Relaxed structures: MoP

Films of MoP with (11-20) faces were cut to different thicknesses. Each has the bulk's composition, and bare surfaces. The in-plane lattice was held at the bulk's, and all atoms relaxed.

The (11-20) surface of MoP (P-6m2), 4.8 Å film, relaxed in r2SCAN (VASP):
6
Lattice="5.6033 0 0 0 3.1835 0 0 0 16.2096" pbc="T T F"
P 4.749 1.592 6.25
Mo 2.938 0 6.929
Mo 5.463 0 8.105
P 1.578 1.592 8.105
Mo 2.938 0 9.281
P 4.749 1.592 9.96

The (11-20) surface of MoP (P-6m2), 6.4 Å film, relaxed in r2SCAN (VASP):
8
Lattice="5.6033 0 0 0 3.1835 0 0 0 17.8145" pbc="T T F"
P 4.708 1.592 6.369
Mo 2.915 0 6.753
Mo 5.53 0 8.111
P 1.79 1.592 8.095
Mo 2.728 0 9.703
P 4.592 1.592 9.72
Mo 0.113 0 11.062
P 1.906 1.592 11.446

The (11-20) surface of MoP (P-6m2), 8.0 Å film, relaxed in r2SCAN (VASP):
10
Lattice="5.6033 0 0 0 3.1835 0 0 0 19.4193" pbc="T T F"
P 4.713 1.592 6.369
Mo 2.923 0 6.702
Mo 5.548 0 8.123
P 1.816 1.592 8.076
Mo 2.744 0 9.71
P 4.611 1.592 9.71
Mo 5.548 0 11.296
P 1.816 1.592 11.343
Mo 2.923 0 12.718
P 4.713 1.592 13.05

The (11-20) surface of MoP (P-6m2), 9.6 Å film, relaxed in r2SCAN (VASP):
12
Lattice="5.6033 0 0 0 3.1835 0 0 0 21.0241" pbc="T T F"
P 4.723 1.592 6.345
Mo 2.918 0 6.71
Mo 5.547 0 8.081
P 1.817 1.592 8.069
Mo 2.767 0 9.699
P 4.642 1.592 9.697
Mo 5.569 0 11.325
P 1.84 1.592 11.327
Mo 2.745 0 12.943
P 4.619 1.592 12.955
Mo 0.116 0 14.314
P 1.921 1.592 14.679
